Orthorhombic HfTi5In6 from first principles

The starting structure is a calculated one from the Alexandria database (agm006068210).

Structure relaxed by r2SCAN in our DFT code. Also run on that structure: the hybrid HSE06 (our DFT code). Relaxed separately: PBEsol (our DFT code) and the machine-learned potential SevenNet-l3i5.

Computing times, on virtual CPUs of a shared AMD EPYC server
Method | k-points | One run
r2SCAN (our DFT code) | 8×8×8 | 2 min on 2 CPUs
r2SCAN (VASP) | 8×8×8 | not given
PBEsol (our DFT code) | 8×8×8 | 2.1 min on 1 CPU
MVS (VASP) | 8×8×8 | not given
r2SCAN+SOC (our DFT code) | 8×8×8 | 94 s on 6 CPUs
HSE06 (our DFT code) | 8×8×8 | 91 s on 16 CPUs
HSE12 (our DFT code) | 8×8×8 | 90 s on 16 CPUs
SevenNet-l3i5 | n/a | under 1 s on 1 CPU
One run is the wall time to compute the 12-atom cell from scratch, at fixed geometry with those k-points, plus any analysis of its bands, orbitals and charges, which differs between methods.

HSE06 tends to make a metal's bands too wide and its moments too large, so a GGA is often nearer to measurement. The density of states is a broadened average over interpolated bands, and can be 20% or more from the value at the Fermi level itself.

The crystal is orthorhombic (Immm). Its primitive cell in POSCAR format:
HfTi5In6
1.0
-4.239 0 0
2.1195 -4.3031 -6.3656
-2.1195 -4.3031 6.3656
Ti In Hf
5 6 1
Direct
0 0.5 0.5
0.668 0.668 0.332
0.332 0.332 0.668
0.3312 0.8312 0.1688
0.6688 0.1688 0.8312
0.5 0.2555 0.2555
0.5 0.7445 0.7445
0.8322 0.5795 0.9151
0.1678 0.4205 0.0849
0.8322 0.0849 0.4205
0.1678 0.9151 0.5795
0 0 0

Property | Method and value
Formation energy (eV/atom) | r2SCAN gives −0.257, PBEsol gives −0.220, SevenNet-l3i5 gives −0.180
Volume per atom (Å³) | r2SCAN gives 19.35, PBEsol gives 18.83, SevenNet-l3i5 gives 19.70
Bulk modulus (GPa) | PBEsol gives 109, SevenNet-l3i5 gives 98
Density of states within 0.4 eV of E_F (states/eV per atom) | r2SCAN gives 0.73, HSE06 gives 0.51, PBEsol gives 0.84
Shear modulus (GPa) | PBEsol gives 61, SevenNet-l3i5 gives 25
Debye temperature from elasticity (K) | PBEsol gives 341, SevenNet-l3i5 gives 224
Highest phonon at Γ (cm⁻¹) | PBEsol gives 251, SevenNet-l3i5 gives 203

It has no band gap in r2SCAN, and the states at the Fermi level are mainly Ti d. It has none in HSE06 or HSE12 either.

At 0 K, PBEsol finds no imaginary vibration at the zone centre.